Relaxed structures: Ta2Nb3N5

In Ta2Nb3N5, every N atom was replaced by C, P or As. Each began in the structure of Ta2Nb3N5, and the atoms and the lattice relaxed within its symmetry.

Ta2Nb3N5 (R-3m), unstable to distortion according to a learned potential, relaxed in LDA (SIESTA):
{"group": "R-3m", "cell": {"a": 3.085, "c": 37.778}, "sites": [["N", "3a", 0, 0, 0], ["N", "6c", 0, 0, 0.2013], ["N", "6c", 0, 0, 0.4013], ["Nb", "3b", 0, 0, 0.5], ["Nb", "6c", 0, 0, 0.2994], ["Ta", "6c", 0, 0, 0.0997]]}

Ta2Nb3C5 (R-3m), relaxed in r2SCAN (VASP):
{"group": "R-3m", "cell": {"a": 3.164, "c": 38.786}, "sites": [["C", "3a", 0, 0, 0], ["C", "6c", 0, 0, 0.2005], ["C", "6c", 0, 0, 0.4005], ["Nb", "3b", 0, 0, 0.5], ["Nb", "6c", 0, 0, 0.3002], ["Ta", "6c", 0, 0, 0.1001]]}

Ta2Nb3C5 (R-3m), relaxed in PBEsol (VASP):
{"group": "R-3m", "cell": {"a": 3.144, "c": 38.517}, "sites": [["C", "3a", 0, 0, 0], ["C", "6c", 0, 0, 0.2004], ["C", "6c", 0, 0, 0.4003], ["Nb", "3b", 0, 0, 0.5], ["Nb", "6c", 0, 0, 0.3002], ["Ta", "6c", 0, 0, 0.1001]]}

Ta2Nb3C5 (R-3m), relaxed in LDA (SIESTA):
{"group": "R-3m", "cell": {"a": 3.13, "c": 38.359}, "sites": [["C", "3a", 0, 0, 0], ["C", "6c", 0, 0, 0.2005], ["C", "6c", 0, 0, 0.4006], ["Nb", "3b", 0, 0, 0.5], ["Nb", "6c", 0, 0, 0.3001], ["Ta", "6c", 0, 0, 0.1001]]}

Ta2Nb3P5 (R-3m), unstable to distortion according to a learned potential, relaxed in r2SCAN (VASP):
{"group": "R-3m", "cell": {"a": 3.585, "c": 43.889}, "sites": [["Nb", "3b", 0, 0, 0.5], ["Nb", "6c", 0, 0, 0.3038], ["P", "3a", 0, 0, 0], ["P", "6c", 0, 0, 0.1996], ["P", "6c", 0, 0, 0.4008], ["Ta", "6c", 0, 0, 0.1021]]}

Ta2Nb3P5 (R-3m), unstable to distortion according to a learned potential, relaxed in PBEsol (VASP):
{"group": "R-3m", "cell": {"a": 3.549, "c": 43.455}, "sites": [["Nb", "3b", 0, 0, 0.5], ["Nb", "6c", 0, 0, 0.3005], ["P", "3a", 0, 0, 0], ["P", "6c", 0, 0, 0.2002], ["P", "6c", 0, 0, 0.4003], ["Ta", "6c", 0, 0, 0.1002]]}

Ta2Nb3P5 (R-3m), unstable to distortion according to a learned potential, relaxed in LDA (SIESTA):
{"group": "R-3m", "cell": {"a": 3.533, "c": 43.258}, "sites": [["Nb", "3b", 0, 0, 0.5], ["Nb", "6c", 0, 0, 0.3002], ["P", "3a", 0, 0, 0], ["P", "6c", 0, 0, 0.2003], ["P", "6c", 0, 0, 0.4004], ["Ta", "6c", 0, 0, 0.1001]]}

Ta2Nb3As5 (R-3m), unstable to distortion according to a learned potential, relaxed in PBEsol (VASP):
{"group": "R-3m", "cell": {"a": 3.683, "c": 45.245}, "sites": [["As", "3a", 0, 0, 0], ["As", "6c", 0, 0, 0.2002], ["As", "6c", 0, 0, 0.4002], ["Nb", "3b", 0, 0, 0.5], ["Nb", "6c", 0, 0, 0.3006], ["Ta", "6c", 0, 0, 0.1002]]}

Ta2Nb3As5 (R-3m), unstable to distortion according to a learned potential, relaxed in LDA (SIESTA):
{"group": "R-3m", "cell": {"a": 3.676, "c": 45.187}, "sites": [["As", "3a", 0, 0, 0], ["As", "6c", 0, 0, 0.2003], ["As", "6c", 0, 0, 0.4004], ["Nb", "3b", 0, 0, 0.5], ["Nb", "6c", 0, 0, 0.3002], ["Ta", "6c", 0, 0, 0.1001]]}

Ta2Nb3C5 (R-3m), held on the lattice of Ta2Nb3N5, relaxed in r2SCAN (VASP):
{"group": "R-3m", "cell": {"a": 3.119, "c": 38.213}, "sites": [["C", "3a", 0, 0, 0], ["C", "6c", 0, 0, 0.2004], ["C", "6c", 0, 0, 0.4004], ["Nb", "3b", 0, 0, 0.5], ["Nb", "6c", 0, 0, 0.3002], ["Ta", "6c", 0, 0, 0.1001]]}

Ta2Nb3C5 (R-3m), held on the lattice of Ta2Nb3N5, relaxed in PBEsol (VASP):
{"group": "R-3m", "cell": {"a": 3.099, "c": 37.896}, "sites": [["C", "3a", 0, 0, 0], ["C", "6c", 0, 0, 0.2003], ["C", "6c", 0, 0, 0.4003], ["Nb", "3b", 0, 0, 0.5], ["Nb", "6c", 0, 0, 0.3001], ["Ta", "6c", 0, 0, 0.1001]]}

Ta2Nb3C5 (R-3m), held on the lattice of Ta2Nb3N5, relaxed in LDA (SIESTA):
{"group": "R-3m", "cell": {"a": 3.085, "c": 37.77}, "sites": [["C", "3a", 0, 0, 0], ["C", "6c", 0, 0, 0.2005], ["C", "6c", 0, 0, 0.4005], ["Nb", "3b", 0, 0, 0.5], ["Nb", "6c", 0, 0, 0.3], ["Ta", "6c", 0, 0, 0.1001]]}
